Relaxed structures: SnGe9Si6

Biaxial strain was applied to SnGe9Si6 in the (0001) plane. Positive strain is tensile. Indices refer to the conventional cell of the ordered crystal (P3m1). The atoms and the rest of the lattice relaxed, so that the only stress is the imposed one.

SnGe9Si6 (P3m1), -2.4% biaxial strain in the (0001) plane, relaxed in PBE (GPAW):
{"group": "P3m1", "cell": {"a": 3.927, "c": 26.719}, "sites": [["Ge", "1a", 0, 0, 0.9167], ["Ge", "1b", "1/3", "2/3", 0.0428], ["Ge", "1b", "1/3", "2/3", 0.2901], ["Ge", "1b", "1/3", "2/3", 0.5507], ["Ge", "1b", "1/3", "2/3", 0.7946], ["Ge", "1b", "1/3", "2/3", 0.9501], ["Ge", "1c", "2/3", "1/3", 0.0761], ["Ge", "1c", "2/3", "1/3", 0.1698], ["Ge", "1c", "2/3", "1/3", 0.6731], ["Si", "1a", 0, 0, 0.4314], ["Si", "1a", 0, 0, 0.8255], ["Si", "1b", "1/3", "2/3", 0.2004], ["Si", "1b", "1/3", "2/3", 0.4596], ["Si", "1b", "1/3", "2/3", 0.704], ["Si", "1c", "2/3", "1/3", 0.5817], ["Sn", "1a", 0, 0, 0.3335]]}

SnGe9Si6 (P3m1), -1.2% biaxial strain in the (0001) plane, relaxed in PBE (GPAW):
{"group": "P3m1", "cell": {"a": 3.976, "c": 26.602}, "sites": [["Ge", "1a", 0, 0, 0.9171], ["Ge", "1b", "1/3", "2/3", 0.0431], ["Ge", "1b", "1/3", "2/3", 0.2906], ["Ge", "1b", "1/3", "2/3", 0.5508], ["Ge", "1b", "1/3", "2/3", 0.7948], ["Ge", "1b", "1/3", "2/3", 0.9499], ["Ge", "1c", "2/3", "1/3", 0.0758], ["Ge", "1c", "2/3", "1/3", 0.1702], ["Ge", "1c", "2/3", "1/3", 0.6733], ["Si", "1a", 0, 0, 0.4316], ["Si", "1a", 0, 0, 0.8252], ["Si", "1b", "1/3", "2/3", 0.2004], ["Si", "1b", "1/3", "2/3", 0.4593], ["Si", "1b", "1/3", "2/3", 0.7037], ["Si", "1c", "2/3", "1/3", 0.5813], ["Sn", "1a", 0, 0, 0.333]]}

SnGe9Si6 (P3m1), +1.2% biaxial strain in the (0001) plane, relaxed in PBE (GPAW):
{"group": "P3m1", "cell": {"a": 4.072, "c": 26.347}, "sites": [["Ge", "1a", 0, 0, 0.9178], ["Ge", "1b", "1/3", "2/3", 0.0439], ["Ge", "1b", "1/3", "2/3", 0.2913], ["Ge", "1b", "1/3", "2/3", 0.5513], ["Ge", "1b", "1/3", "2/3", 0.7953], ["Ge", "1b", "1/3", "2/3", 0.9495], ["Ge", "1c", "2/3", "1/3", 0.0753], ["Ge", "1c", "2/3", "1/3", 0.1708], ["Ge", "1c", "2/3", "1/3", 0.6738], ["Si", "1a", 0, 0, 0.4319], ["Si", "1a", 0, 0, 0.8248], ["Si", "1b", "1/3", "2/3", 0.1999], ["Si", "1b", "1/3", "2/3", 0.4588], ["Si", "1b", "1/3", "2/3", 0.7031], ["Si", "1c", "2/3", "1/3", 0.5806], ["Sn", "1a", 0, 0, 0.332]]}

SnGe9Si6 (P3m1), +2.4% biaxial strain in the (0001) plane, relaxed in PBE (GPAW):
{"group": "P3m1", "cell": {"a": 4.121, "c": 26.253}, "sites": [["Ge", "1a", 0, 0, 0.9181], ["Ge", "1b", "1/3", "2/3", 0.0442], ["Ge", "1b", "1/3", "2/3", 0.2917], ["Ge", "1b", "1/3", "2/3", 0.5514], ["Ge", "1b", "1/3", "2/3", 0.7955], ["Ge", "1b", "1/3", "2/3", 0.9493], ["Ge", "1c", "2/3", "1/3", 0.0751], ["Ge", "1c", "2/3", "1/3", 0.1711], ["Ge", "1c", "2/3", "1/3", 0.674], ["Si", "1a", 0, 0, 0.4319], ["Si", "1a", 0, 0, 0.8246], ["Si", "1b", "1/3", "2/3", 0.1999], ["Si", "1b", "1/3", "2/3", 0.4585], ["Si", "1b", "1/3", "2/3", 0.7029], ["Si", "1c", "2/3", "1/3", 0.5803], ["Sn", "1a", 0, 0, 0.3315]]}

SnGe9Si6 (P3m1), +2.4% biaxial strain in the (0001) plane, other dimensions held, relaxed in PBE (GPAW):
{"group": "P3m1", "cell": {"a": 4.121, "c": 26.447}, "sites": [["Ge", "1a", 0, 0, 0.9179], ["Ge", "1b", "1/3", "2/3", 0.044], ["Ge", "1b", "1/3", "2/3", 0.2916], ["Ge", "1b", "1/3", "2/3", 0.5513], ["Ge", "1b", "1/3", "2/3", 0.7954], ["Ge", "1b", "1/3", "2/3", 0.9494], ["Ge", "1c", "2/3", "1/3", 0.0752], ["Ge", "1c", "2/3", "1/3", 0.171], ["Ge", "1c", "2/3", "1/3", 0.6738], ["Si", "1a", 0, 0, 0.4318], ["Si", "1a", 0, 0, 0.8247], ["Si", "1b", "1/3", "2/3", 0.2], ["Si", "1b", "1/3", "2/3", 0.4587], ["Si", "1b", "1/3", "2/3", 0.703], ["Si", "1c", "2/3", "1/3", 0.5805], ["Sn", "1a", 0, 0, 0.3316]]}
